Rb2Sb2Ni2O7 (P-3m1)

The starting structure is that of Rb2Sb2Al2O7 (P-3m1), with Al replaced by Ni.

Method
VASP relaxed the atoms and the lattice in PBE+U, with PBE PAW potentials (O, Ni_pv, Rb_sv, Sb), a 520 eV cutoff, Gaussian smearing of 0.05 eV, U = 6.2 eV on Ni d and 4×3×2 k-points along the computed cell's own vectors. r2SCAN was run once at that geometry, with no U, from the same starting spins. The spins are collinear and spin–orbit coupling is left out, so no moment has an orbital part. An atom's moment is the part within a sphere round it, so the atoms' moments needn't add up to the cell's. In a test, such moments on V to Ni lay typically 0.2 to 0.4 μB from measured ordered moments. In a test, a search of spin orders like the one below ended with antiparallel spins for three in four known antiferromagnets, and with parallel ones for seven in eight ferromagnets.

Computing times, on virtual CPUs of a shared server
Method | k-points | Work | Runs | Total CPU time
PBE+U (VASP) | 4×3×2 | 1 cell of 26 atoms, relaxed | 20 | 11 h
r2SCAN (VASP) | 4×3×2 | 1 cell of 26 atoms, fixed geometry | 1 | 66 min
A total includes any relaxation, mostly from another method's geometry, and further runs for band edges, spin states, other properties or references, whose cells and meshes can differ.

The PBE+U formation energy is against the pure elements, each relaxed by the same method but with no U on Ni. It includes the fitted corrections of Wang et al. (2021) that the Materials Project uses: −0.687 eV for each O and −2.541 eV for each Ni. In a test on known compounds, such values lay typically 0.05 eV per atom from measured enthalpies, and over 0.18 in one case of ten. It doesn't show whether the crystal is stable against other compounds.

Structure
The crystal is trigonal (P-3m1). Its 26-atom cell in JSON:
{"lattice_angstrom": [[-5.8606, 0.0, 0.0], [0.0, 0.0, -8.5952], [0.0, -10.1509, 0.0]], "species": ["O", "O", "O", "O", "O", "O", "O", "O", "O", "O", "O", "O", "O", "O", "Ni", "Ni", "Ni", "Ni", "Rb", "Rb", "Rb", "Rb", "Sb", "Sb", "Sb", "Sb"], "fractional": [[0.7418, 0.2843, 0.9139], [0.2418, 0.7157, 0.5861], [0.2582, 0.2843, 0.9139], [0.5, 0.2843, 0.6721], [0.7582, 0.7157, 0.5861], [0.0, 0.0, 0.0], [0.0, 0.7157, 0.8279], [0.2418, 0.2843, 0.4139], [0.7418, 0.7157, 0.0861], [0.7582, 0.2843, 0.4139], [0.0, 0.2843, 0.1721], [0.2582, 0.7157, 0.0861], [0.5, 0.0, 0.5], [0.5, 0.7157, 0.3279], [0.0, 0.2085, 0.0], [0.0, 0.7915, 0.0], [0.5, 0.2085, 0.5], [0.5, 0.7915, 0.5], [0.5, 0.5979, 0.8333], [0.0, 0.4021, 0.6667], [0.0, 0.5979, 0.3333], [0.5, 0.4021, 0.1667], [0.0, 0.8451, 0.6667], [0.5, 0.1549, 0.8333], [0.5, 0.8451, 0.1667], [0.0, 0.1549, 0.3333]]}

Spin moments in μB, in the same order of atoms:
PBE+U: 0.14 0.14 0.14 −0.13 0.14 0.00 −0.13 −0.14 −0.14 −0.14 0.13 −0.14 0.00 0.13 2.05 −2.05 −2.05 2.05 0.00 0.00 0.00 0.00 0.00 0.00 0.00 0.00
r2SCAN: 0.17 0.17 0.17 −0.15 0.17 0.00 −0.15 −0.17 −0.17 −0.17 0.15 −0.17 0.00 0.15 1.85 −1.85 −1.85 1.85 0.00 0.00 0.00 0.00 0.00 0.00 0.00 0.00

Results
Property | Method and value
Net spin moment of the 26-atom cell | PBE+U gives 0.00 μB, r2SCAN gives 0.00 μB
Formation energy | PBE+U gives −1.484 eV/atom
Volume | PBE+U gives 19.67 Å³ per atom

In PBE+U the state given has antiparallel spins that cancel, and a gap at the computed k-points. Its spins started with sizes of 3 μB on Ni. The cell was doubled to hold this order. The crystal was first relaxed from a start with parallel spins, and two other patterns of signs were then tried at that geometry. The lower lay 137 meV per atom of Ni below the first state, so it was relaxed in its turn and is the one given. The first had parallel spins, with a net moment of 12.00 μB for this cell. An order that wasn't tried may lie lower. The relaxation kept the symmetry of the atoms and their starting spins. Any distortions of under 0.02 Å were then averaged out.